Relaxed structures: NbNiAl2

The amount of Cd in NbNiAl2 was varied, by putting it in place of one Al atom (site 2 of 2) in cells of 36, 20 and 8 atoms. In each cell the atoms and the lattice relaxed.

NbNiAl2 (I-4m2), relaxed in r2SCAN (VASP):
{"group": "I-4m2", "cell": {"a": 3.785, "c": 8.115}, "sites": [["Al", "2b", 0, 0, 0.5], ["Al", "2c", 0, 0.5, 0.25], ["Nb", "2a", 0, 0, 0], ["Ni", "2d", 0, 0.5, 0.75]]}

NbNiAl2 (I-4m2), relaxed in SCAN (VASP):
{"group": "I-4m2", "cell": {"a": 3.762, "c": 8.163}, "sites": [["Al", "2b", 0, 0, 0.5], ["Al", "2c", 0, 0.5, 0.25], ["Nb", "2a", 0, 0, 0], ["Ni", "2d", 0, 0.5, 0.75]]}

Cd substituting for Al (site 2 of 2) in NbNiAl2 (I-4m2), 5.56% Cd, relaxed in r2SCAN (VASP):
{"group": "I-4m2", "cell": {"a": 11.413, "c": 8.108}, "sites": [["Al", "2c", 0, 0.5, 0.25], ["Al", "8g", 0.1655, 0.1655, 0.5], ["Al", "8h", 0.1655, 0.3345, 0.75], ["Al", "8i", 0, 0.1661, 0.2569], ["Al", "8i", 0, 0.3355, 0.001], ["Cd", "2a", 0, 0, 0], ["Nb", "2d", 0, 0.5, 0.75], ["Nb", "8h", 0.1678, 0.3322, 0.25], ["Nb", "8i", 0, 0.171, 0.7499], ["Ni", "2b", 0, 0, 0.5], ["Ni", "8g", 0.1725, 0.1725, 0], ["Ni", "8i", 0, 0.3331, 0.494]]}

Cd substituting for Al (site 2 of 2) in NbNiAl2 (I-4m2), 5.56% Cd, relaxed in PBEsol (VASP):
{"group": "I-4m2", "cell": {"a": 11.381, "c": 8.075}, "sites": [["Al", "2c", 0, 0.5, 0.25], ["Al", "8g", 0.166, 0.166, 0.5], ["Al", "8h", 0.1658, 0.3342, 0.75], ["Al", "8i", 0, 0.166, 0.2553], ["Al", "8i", 0, 0.3347, 0.0009], ["Cd", "2a", 0, 0, 0], ["Nb", "2d", 0, 0.5, 0.75], ["Nb", "8h", 0.1675, 0.3325, 0.25], ["Nb", "8i", 0, 0.1709, 0.749], ["Ni", "2b", 0, 0, 0.5], ["Ni", "8g", 0.1718, 0.1718, 0], ["Ni", "8i", 0, 0.3332, 0.4948]]}

Cd substituting for Al (site 2 of 2) in NbNiAl2 (I-4m2), 10% Cd, relaxed in r2SCAN (VASP):
{"group": "I-4", "cell": {"a": 8.601, "c": 8.018}, "sites": [["Al", "2c", 0, 0.5, 0.25], ["Al", "8g", 0.0983, 0.2004, 0.7263], ["Al", "8g", 0.12, 0.6754, 0.498], ["Cd", "2a", 0, 0, 0], ["Nb", "2d", 0, 0.5, 0.75], ["Nb", "8g", 0.1002, 0.2042, 0.2754], ["Ni", "2b", 0, 0, 0.5], ["Ni", "8g", 0.1062, 0.6967, 0.9908]]}

Cd substituting for Al (site 2 of 2) in NbNiAl2 (I-4m2), 10% Cd, relaxed in PBEsol (VASP):
{"group": "I-4", "cell": {"a": 8.548, "c": 8.025}, "sites": [["Al", "2c", 0, 0.5, 0.25], ["Al", "8g", 0.098, 0.1993, 0.732], ["Al", "8g", 0.1148, 0.681, 0.4986], ["Cd", "2a", 0, 0, 0], ["Nb", "2d", 0, 0.5, 0.75], ["Nb", "8g", 0.1007, 0.2046, 0.2698], ["Ni", "2b", 0, 0, 0.5], ["Ni", "8g", 0.106, 0.6956, 0.9911]]}

Cd substituting for Al (site 2 of 2) in NbNiAl2 (I-4m2), 25% Cd, relaxed in r2SCAN (VASP):
8
Lattice="-1.9356 -1.9356 -4.0458 1.9356 1.9356 -4.0458 3.8723 -3.8723 0" pbc="T T T"
Nb 1.995 -1.995 -4.046
Al 0.023 -0.023 -4.046
Ni 1.936 -3.872 -2.023
Cd 0 -1.936 -2.023
Al 3.872 -1.936 -2.023
Ni 1.936 0 -2.023
Nb 3.813 -3.813 0
Al 1.913 -1.913 0

Cd substituting for Al (site 2 of 2) in NbNiAl2 (I-4m2), 25% Cd, relaxed in PBEsol (VASP):
8
Lattice="-1.9296 -1.9296 -4.0173 1.9296 1.9296 -4.0173 3.8616 -3.8616 0" pbc="T T T"
Nb 1.999 -1.999 -4.017
Al 0.035 -0.035 -4.017
Ni 1.931 -3.861 -2.009
Cd 0.001 -1.93 -2.009
Al 3.861 -1.931 -2.009
Ni 1.93 -0.001 -2.009
Nb 3.793 -3.793 0
Al 1.896 -1.896 0

Cd substituting for Al (site 2 of 2) in NbNiAl2 (I-4m2), 25% Cd, relaxed in SCAN (VASP):
8
Lattice="-1.9334 -1.9334 -4.0248 1.9334 1.9334 -4.0248 3.8645 -3.8645 0" pbc="T T T"
Nb 2.01 -2.01 -4.025
Al 0.044 -0.044 -4.025
Ni 1.932 -3.865 -2.012
Cd -0.001 -1.933 -2.012
Al 3.865 -1.932 -2.012
Ni 1.933 0.001 -2.012
Nb 3.787 -3.787 0
Al 1.888 -1.888 0
